Relaxed structures: RbBr

In RbBr, a fraction x of the Rb atoms was replaced by Cs. Every composition used one cell of 8 atoms with 4 of these sites, and the atoms and the lattice relaxed.

CsRb3Br4 (Pm-3m), relaxed in PBEsol (Quantum ESPRESSO):
{"group": "Pm-3m", "cell": {"a": 6.946}, "sites": [["Br", "1b", 0.5, 0.5, 0.5], ["Br", "3d", 0, 0, 0.5], ["Cs", "1a", 0, 0, 0], ["Rb", "3c", 0, 0.5, 0.5]]}

CsRb3Br4 (Pm-3m), relaxed in PBE (VASP):
{"group": "Pm-3m", "cell": {"a": 7.129}, "sites": [["Br", "1b", 0.5, 0.5, 0.5], ["Br", "3d", 0, 0, 0.5], ["Cs", "1a", 0, 0, 0], ["Rb", "3c", 0, 0.5, 0.5]]}

CsRb3Br4 (Pm-3m), relaxed in LDA (SIESTA):
{"group": "Pm-3m", "cell": {"a": 6.772}, "sites": [["Br", "1b", 0.5, 0.5, 0.5], ["Br", "3d", 0, 0, 0.5], ["Cs", "1a", 0, 0, 0], ["Rb", "3c", 0, 0.5, 0.5]]}

CsRbBr2 (P4/mmm), relaxed in PBEsol (Quantum ESPRESSO):
{"group": "P4/mmm", "cell": {"a": 4.976, "c": 7.036}, "sites": [["Br", "1b", 0, 0, 0.5], ["Br", "1c", 0.5, 0.5, 0], ["Cs", "1a", 0, 0, 0], ["Rb", "1d", 0.5, 0.5, 0.5]]}

CsRbBr2 (P4/mmm), relaxed in PBE (VASP):
{"group": "P4/mmm", "cell": {"a": 5.11, "c": 7.225}, "sites": [["Br", "1b", 0, 0, 0.5], ["Br", "1c", 0.5, 0.5, 0], ["Cs", "1a", 0, 0, 0], ["Rb", "1d", 0.5, 0.5, 0.5]]}

CsRbBr2 (P4/mmm), relaxed in LDA (SIESTA):
{"group": "P4/mmm", "cell": {"a": 4.851, "c": 6.86}, "sites": [["Br", "1b", 0, 0, 0.5], ["Br", "1c", 0.5, 0.5, 0], ["Cs", "1a", 0, 0, 0], ["Rb", "1d", 0.5, 0.5, 0.5]]}

Cs3RbBr4 (Pm-3m), relaxed in PBEsol (Quantum ESPRESSO):
{"group": "Pm-3m", "cell": {"a": 7.117}, "sites": [["Br", "1a", 0, 0, 0], ["Br", "3c", 0, 0.5, 0.5], ["Cs", "3d", 0, 0, 0.5], ["Rb", "1b", 0.5, 0.5, 0.5]]}

Cs3RbBr4 (Pm-3m), relaxed in PBE (VASP):
{"group": "Pm-3m", "cell": {"a": 7.314}, "sites": [["Br", "1a", 0, 0, 0], ["Br", "3c", 0, 0.5, 0.5], ["Cs", "3d", 0, 0, 0.5], ["Rb", "1b", 0.5, 0.5, 0.5]]}

Cs3RbBr4 (Pm-3m), relaxed in LDA (SIESTA):
{"group": "Pm-3m", "cell": {"a": 6.936}, "sites": [["Br", "1a", 0, 0, 0], ["Br", "3c", 0, 0.5, 0.5], ["Cs", "3d", 0, 0, 0.5], ["Rb", "1b", 0.5, 0.5, 0.5]]}
